Crystal record: PbHgSeTe (P63mc)

The starting structure is that of InSe (P6_3/mmc), with In replaced by equal parts of Hg and Pb and half of the Se replaced by Te in one ordered arrangement.

Method
PBE+D3(BJ): plane-wave DFT (Quantum ESPRESSO), gave the structure
G0W0@PBE: many-body GW (VASP), at the PBE+D3(BJ) geometry
PET-OMAD-S+D3(BJ): machine-learned potential, relaxed for itself

Computing times, on virtual CPUs of a shared server
Method | k-points | One run
PBE+D3(BJ) (Quantum ESPRESSO) | 7×7×2 | 3.1 min on 2 CPUs
r2SCAN+D3(BJ) (VASP) | 7×7×2 | not given
HSE06 (VASP) | 4×4×1 | not given
G0W0@PBE (VASP) | 3×3×1 | not given
PET-OMAD-S+D3(BJ) | n/a | under 1 s on 1 CPU
One run is the wall time to compute the 8-atom cell from scratch, at fixed geometry with those k-points, plus any analysis of its bands, orbitals and charges, which differs between methods.

The G0W0@PBE k-mesh misses a band edge, which was reached by a step of 0.33 eV along the PBE+D3(BJ) bands. Spin-orbit coupling is left out of the properties listed below, though the crystal holds Hg, Pb and Te.

Structure
The crystal is hexagonal (P63mc). Its primitive cell in fractional coordinates:
a, b, c = 4.396, 4.396, 16.786 Å; α, β, γ = 90°, 90°, 120°
Se 0.6667 0.3333 0.3938
Se 0.3333 0.6667 0.8938
Te 0.3333 0.6667 0.5761
Te 0.6667 0.3333 0.0761
Hg 0.3333 0.6667 0.3576
Hg 0.6667 0.3333 0.8576
Pb 0.6667 0.3333 0.6725
Pb 0.3333 0.6667 0.1725

Properties
Property | PBE+D3(BJ) | G0W0@PBE | PET-OMAD-S+D3(BJ)
Band gap (eV) | 0.50 | 0.76 | n/a
Formation energy (eV/atom) | −0.081 | n/a | −0.026
Volume per atom (Å³) | 35.11 | n/a | 32.19
Bulk modulus (GPa) | n/a | n/a | 25

In PBE+D3(BJ) the gap is indirect; the valence edge is mainly Te p and Se p; the conduction edge is mainly Se p and Te p.

Stability
At 0 K, PBE+D3(BJ) finds a vibration that is very soft or unstable.